Relaxed structures: LiCuCl2

Hydrostatic pressure was applied to LiCuCl2. The atoms and the lattice relaxed at each pressure.

LiCuCl2 (R-3m), unstable to distortion according to a learned potential, relaxed in PW91 (GPAW):
{"group": "R-3m", "cell": {"a": 3.671, "c": 17.566}, "sites": [["Cl", "6c", 0, 0, 0.2508], ["Cu", "3a", 0, 0, 0], ["Li", "3b", 0, 0, 0.5]]}

LiCuCl2 (R-3m), unstable to distortion according to a learned potential, relaxed in r2SCAN+D3(BJ) (our DFT code):
{"group": "R-3m", "cell": {"a": 3.596, "c": 17.338}, "sites": [["Cl", "6c", 0, 0, 0.2504], ["Cu", "3a", 0, 0, 0], ["Li", "3b", 0, 0, 0.5]]}

LiCuCl2 (R-3m), at 3 GPa, relaxed in r2SCAN (our DFT code):
{"group": "R-3m", "cell": {"a": 3.562, "c": 17.168}, "sites": [["Cl", "6c", 0, 0, 0.25], ["Cu", "3a", 0, 0, 0], ["Li", "3b", 0, 0, 0.5]]}

LiCuCl2 (R-3m), at 3 GPa, relaxed in PBE (our DFT code):
{"group": "R-3m", "cell": {"a": 3.599, "c": 17.218}, "sites": [["Cl", "6c", 0, 0, 0.25], ["Cu", "3a", 0, 0, 0], ["Li", "3b", 0, 0, 0.5]]}

LiCuCl2 (R-3m), at 3 GPa, relaxed in PW91 (GPAW):
{"group": "R-3m", "cell": {"a": 3.6, "c": 17.204}, "sites": [["Cl", "6c", 0, 0, 0.2499], ["Cu", "3a", 0, 0, 0], ["Li", "3b", 0, 0, 0.5]]}

LiCuCl2 (R-3m), at 3 GPa, relaxed in r2SCAN+D3(BJ) (our DFT code):
{"group": "R-3m", "cell": {"a": 3.534, "c": 17.031}, "sites": [["Cl", "6c", 0, 0, 0.2496], ["Cu", "3a", 0, 0, 0], ["Li", "3b", 0, 0, 0.5]]}

LiCuCl2 (R-3m), at 6 GPa, relaxed in r2SCAN (our DFT code):
{"group": "R-3m", "cell": {"a": 3.51, "c": 16.908}, "sites": [["Cl", "6c", 0, 0, 0.2493], ["Cu", "3a", 0, 0, 0], ["Li", "3b", 0, 0, 0.5]]}

LiCuCl2 (R-3m), at 6 GPa, relaxed in PBE (our DFT code):
{"group": "R-3m", "cell": {"a": 3.541, "c": 16.933}, "sites": [["Cl", "6c", 0, 0, 0.2492], ["Cu", "3a", 0, 0, 0], ["Li", "3b", 0, 0, 0.5]]}

LiCuCl2 (R-3m), at 6 GPa, relaxed in PW91 (GPAW):
{"group": "R-3m", "cell": {"a": 3.545, "c": 16.928}, "sites": [["Cl", "6c", 0, 0, 0.2491], ["Cu", "3a", 0, 0, 0], ["Li", "3b", 0, 0, 0.5]]}

LiCuCl2 (R-3m), at 6 GPa, relaxed in r2SCAN+D3(BJ) (our DFT code):
{"group": "R-3m", "cell": {"a": 3.485, "c": 16.789}, "sites": [["Cl", "6c", 0, 0, 0.2489], ["Cu", "3a", 0, 0, 0], ["Li", "3b", 0, 0, 0.5]]}

LiCuCl2 (R-3m), at 9 GPa, relaxed in r2SCAN (our DFT code):
{"group": "R-3m", "cell": {"a": 3.466, "c": 16.699}, "sites": [["Cl", "6c", 0, 0, 0.2487], ["Cu", "3a", 0, 0, 0], ["Li", "3b", 0, 0, 0.5]]}

LiCuCl2 (R-3m), at 9 GPa, relaxed in PBE (our DFT code):
{"group": "R-3m", "cell": {"a": 3.494, "c": 16.705}, "sites": [["Cl", "6c", 0, 0, 0.2486], ["Cu", "3a", 0, 0, 0], ["Li", "3b", 0, 0, 0.5]]}

LiCuCl2 (R-3m), at 9 GPa, relaxed in PW91 (GPAW):
{"group": "R-3m", "cell": {"a": 3.499, "c": 16.704}, "sites": [["Cl", "6c", 0, 0, 0.2485], ["Cu", "3a", 0, 0, 0], ["Li", "3b", 0, 0, 0.5]]}

LiCuCl2 (R-3m), at 9 GPa, relaxed in r2SCAN+D3(BJ) (our DFT code):
{"group": "R-3m", "cell": {"a": 3.443, "c": 16.592}, "sites": [["Cl", "6c", 0, 0, 0.2484], ["Cu", "3a", 0, 0, 0], ["Li", "3b", 0, 0, 0.5]]}

LiCuCl2 (R-3m), at 12 GPa, relaxed in r2SCAN (our DFT code):
{"group": "R-3m", "cell": {"a": 3.428, "c": 16.522}, "sites": [["Cl", "6c", 0, 0, 0.2482], ["Cu", "3a", 0, 0, 0], ["Li", "3b", 0, 0, 0.5]]}

LiCuCl2 (R-3m), at 12 GPa, relaxed in PBE (our DFT code):
{"group": "R-3m", "cell": {"a": 3.453, "c": 16.518}, "sites": [["Cl", "6c", 0, 0, 0.2481], ["Cu", "3a", 0, 0, 0], ["Li", "3b", 0, 0, 0.5]]}

LiCuCl2 (R-3m), at 12 GPa, relaxed in PW91 (GPAW):
{"group": "R-3m", "cell": {"a": 3.459, "c": 16.52}, "sites": [["Cl", "6c", 0, 0, 0.248], ["Cu", "3a", 0, 0, 0], ["Li", "3b", 0, 0, 0.5]]}

LiCuCl2 (R-3m), at 12 GPa, relaxed in r2SCAN+D3(BJ) (our DFT code):
{"group": "R-3m", "cell": {"a": 3.407, "c": 16.421}, "sites": [["Cl", "6c", 0, 0, 0.2479], ["Cu", "3a", 0, 0, 0], ["Li", "3b", 0, 0, 0.5]]}
